Relaxed structures: CV2

Superlattices of CV2 and CTi2 were built with (0001) interfaces. Each has n planes of V and then n of Ti, and n was varied. Each stands free: its atoms and lattice relaxed, so the two kinds of layer share one in-plane lattice. The two pure crystals are given unstrained, in the same structure.

CV2 (P-3m1), relaxed in optB86b-vdW (VASP):
{"group": "P-3m1", "cell": {"a": 2.874, "c": 4.496}, "sites": [["C", "1a", 0, 0, 0], ["V", "2d", "1/3", "2/3", 0.2554]]}

CTiV (P3m1), 1 + 1 superlattice, relaxed in PBEsol (our DFT code):
{"group": "P3m1", "cell": {"a": 2.93, "c": 4.664}, "sites": [["C", "1a", 0, 0, 0.9892], ["Ti", "1b", "1/3", "2/3", 0.2556], ["V", "1c", "2/3", "1/3", 0.7552]]}

CTiV (P3m1), 1 + 1 superlattice, relaxed in r2SCAN (our DFT code):
{"group": "P3m1", "cell": {"a": 2.954, "c": 4.693}, "sites": [["C", "1a", 0, 0, 0.9883], ["Ti", "1b", "1/3", "2/3", 0.2563], ["V", "1c", "2/3", "1/3", 0.7555]]}

CTiV (P3m1), 1 + 1 superlattice, relaxed in TM (VASP):
{"group": "P3m1", "cell": {"a": 2.944, "c": 4.688}, "sites": [["C", "1a", 0, 0, 0.9892], ["Ti", "1b", "1/3", "2/3", 0.2576], ["V", "1c", "2/3", "1/3", 0.7532]]}

CTiV (P-3m1), 2 + 2 superlattice, relaxed in r2SCAN (our DFT code):
{"group": "P-3m1", "cell": {"a": 2.953, "c": 9.438}, "sites": [["C", "2c", 0, 0, 0.2655], ["Ti", "2d", "1/3", "2/3", 0.8672], ["V", "2d", "1/3", "2/3", 0.3803]]}

CTiV (P-3m1), 2 + 2 superlattice, relaxed in TM (VASP):
{"group": "P-3m1", "cell": {"a": 2.945, "c": 9.438}, "sites": [["C", "2c", 0, 0, 0.2652], ["Ti", "2d", "1/3", "2/3", 0.8678], ["V", "2d", "1/3", "2/3", 0.3812]]}

CTiV (P3m1), 3 + 3 superlattice, relaxed in PBEsol (our DFT code):
{"group": "P3m1", "cell": {"a": 2.938, "c": 14.021}, "sites": [["C", "1a", 0, 0, 0.3389], ["C", "1a", 0, 0, 0.671], ["C", "1a", 0, 0, 0.9862], ["Ti", "1b", "1/3", "2/3", 0.0737], ["Ti", "1b", "1/3", "2/3", 0.4257], ["Ti", "1c", "2/3", "1/3", 0.2543], ["V", "1b", "1/3", "2/3", 0.7494], ["V", "1c", "2/3", "1/3", 0.5921], ["V", "1c", "2/3", "1/3", 0.9087]]}

CTiV (P3m1), 3 + 3 superlattice, relaxed in r2SCAN (our DFT code):
{"group": "P3m1", "cell": {"a": 2.961, "c": 14.107}, "sites": [["C", "1a", 0, 0, 0.3387], ["C", "1a", 0, 0, 0.6711], ["C", "1a", 0, 0, 0.9859], ["Ti", "1b", "1/3", "2/3", 0.0737], ["Ti", "1b", "1/3", "2/3", 0.4256], ["Ti", "1c", "2/3", "1/3", 0.2544], ["V", "1b", "1/3", "2/3", 0.7499], ["V", "1c", "2/3", "1/3", 0.5917], ["V", "1c", "2/3", "1/3", 0.9089]]}

CTiV (P-3m1), 4 + 4 superlattice, relaxed in PBEsol (our DFT code):
{"group": "P-3m1", "cell": {"a": 2.936, "c": 18.752}, "sites": [["C", "1a", 0, 0, 0], ["C", "1b", 0, 0, 0.5], ["C", "2c", 0, 0, 0.2642], ["Ti", "2d", "1/3", "2/3", 0.0636], ["Ti", "2d", "1/3", "2/3", 0.8013], ["V", "2d", "1/3", "2/3", 0.3222], ["V", "2d", "1/3", "2/3", 0.5589]]}

CTiV (P-3m1), 4 + 4 superlattice, relaxed in r2SCAN (our DFT code):
{"group": "P-3m1", "cell": {"a": 2.958, "c": 18.861}, "sites": [["C", "1a", 0, 0, 0], ["C", "1b", 0, 0, 0.5], ["C", "2c", 0, 0, 0.2645], ["Ti", "2d", "1/3", "2/3", 0.0636], ["Ti", "2d", "1/3", "2/3", 0.8014], ["V", "2d", "1/3", "2/3", 0.3222], ["V", "2d", "1/3", "2/3", 0.5591]]}

CTi2 (P-3m1), relaxed in PBEsol (our DFT code):
{"group": "P-3m1", "cell": {"a": 3.032, "c": 4.877}, "sites": [["C", "1a", 0, 0, 0], ["Ti", "2d", "1/3", "2/3", 0.2365]]}

CTi2 (P-3m1), relaxed in optB86b-vdW (VASP):
{"group": "P-3m1", "cell": {"a": 3.047, "c": 4.883}, "sites": [["C", "1a", 0, 0, 0], ["Ti", "2d", "1/3", "2/3", 0.2387]]}

CTi2 (P-3m1), relaxed in TM (VASP):
{"group": "P-3m1", "cell": {"a": 3.049, "c": 4.895}, "sites": [["C", "1a", 0, 0, 0], ["Ti", "2d", "1/3", "2/3", 0.2388]]}
